Relaxed structures: CoCu

In CoCu, every Cu atom was replaced by Pd or Ag. Each began in the structure of CoCu, and the atoms and the lattice relaxed within its symmetry.

CoCu (P-3m1), spin-polarized, relaxed in PBE (VASP):
{"group": "P-3m1", "cell": {"a": 2.518, "c": 8.327}, "sites": [["Co", "2d", "1/3", "2/3", 0.3841], ["Cu", "2d", "1/3", "2/3", 0.8712]]}

CoAg (P-3m1), held on the lattice of CoCu, spin-polarized, relaxed in PBE (VASP):
{"group": "P-3m1", "cell": {"a": 2.518, "c": 8.327}, "sites": [["Ag", "2d", "1/3", "2/3", 0.8603], ["Co", "2d", "1/3", "2/3", 0.3944]]}
